Relaxed structures: PbNi3SnS2

Biaxial strain was applied to PbNi3SnS2 in the (0001) plane. Positive strain is tensile. Indices refer to the conventional cell of the ordered crystal (R-3m). The atoms and the rest of the lattice relaxed, so that the only stress is the imposed one.

PbNi3SnS2 (R-3m), -1.2% biaxial strain in the (0001) plane, relaxed in PBE (GPAW):
{"group": "R-3m", "cell": {"a": 5.458, "c": 14.138}, "sites": [["Ni", "9d", 0, 0.5, 0.5], ["Pb", "3a", 0, 0, 0], ["S", "6c", 0, 0, 0.275], ["Sn", "3b", 0, 0, 0.5]]}

PbNi3SnS2 (R-3m), +1.2% biaxial strain in the (0001) plane, relaxed in PBE (GPAW):
{"group": "R-3m", "cell": {"a": 5.591, "c": 13.751}, "sites": [["Ni", "9d", 0, 0.5, 0.5], ["Pb", "3a", 0, 0, 0], ["S", "6c", 0, 0, 0.2746], ["Sn", "3b", 0, 0, 0.5]]}

PbNi3SnS2 (R-3m), +2.4% biaxial strain in the (0001) plane, relaxed in PBE (GPAW):
{"group": "R-3m", "cell": {"a": 5.657, "c": 13.587}, "sites": [["Ni", "9d", 0, 0.5, 0.5], ["Pb", "3a", 0, 0, 0], ["S", "6c", 0, 0, 0.2741], ["Sn", "3b", 0, 0, 0.5]]}

PbNi3SnS2 (R-3m), +2.4% biaxial strain in the (0001) plane, other dimensions held, relaxed in PBE (GPAW):
{"group": "R-3m", "cell": {"a": 5.657, "c": 13.932}, "sites": [["Ni", "9d", 0, 0.5, 0.5], ["Pb", "3a", 0, 0, 0], ["S", "6c", 0, 0, 0.2719], ["Sn", "3b", 0, 0, 0.5]]}
